Relaxed structures: Mo2SeTe3

In Mo2SeTe3, every Mo atom was replaced by Sn, W or Re. Each began in the structure of Mo2SeTe3, and the atoms and the lattice relaxed within its symmetry.

Mo2SeTe3 (Imm2), relaxed in rev-vdW-DF2 (VASP):
{"group": "Imm2", "cell": {"a": 3.474, "b": 27.877, "c": 6.006}, "sites": [["Mo", "2a", 0, 0, 0.3358], ["Mo", "2b", 0, 0.5, 0.3327], ["Mo", "4d", 0, 0.2498, 0.6656], ["Se", "4d", 0, 0.3074, 0.3334], ["Te", "4d", 0, 0.0663, 0.6687], ["Te", "4d", 0, 0.1833, 0.3312], ["Te", "4d", 0, 0.4343, 0.6668]]}

Sn2SeTe3 (Imm2), relaxed in rev-vdW-DF2 (VASP):
{"group": "Imm2", "cell": {"a": 4.103, "b": 23.725, "c": 7.885}, "sites": [["Se", "4d", 0, 0.3261, 0.5986], ["Sn", "2a", 0, 0, 0.0542], ["Sn", "2b", 0, 0.5, 0.058], ["Sn", "4d", 0, 0.2456, 0.9484], ["Te", "4d", 0, 0.0781, 0.3883], ["Te", "4d", 0, 0.1741, 0.6121], ["Te", "4d", 0, 0.4189, 0.3965]]}

Sn2SeTe3 (Imm2), held on the lattice of Mo2SeTe3, relaxed in rev-vdW-DF2 (VASP):
{"group": "Imm2", "cell": {"a": 3.474, "b": 27.875, "c": 6.006}, "sites": [["Se", "4d", 0, 0.3227, 0.3632], ["Sn", "2a", 0, 0, 0.3654], ["Sn", "2b", 0, 0.5, 0.3009], ["Sn", "4d", 0, 0.241, 0.6741], ["Te", "4d", 0, 0.0959, 0.6684], ["Te", "4d", 0, 0.168, 0.3201], ["Te", "4d", 0, 0.4247, 0.641]]}
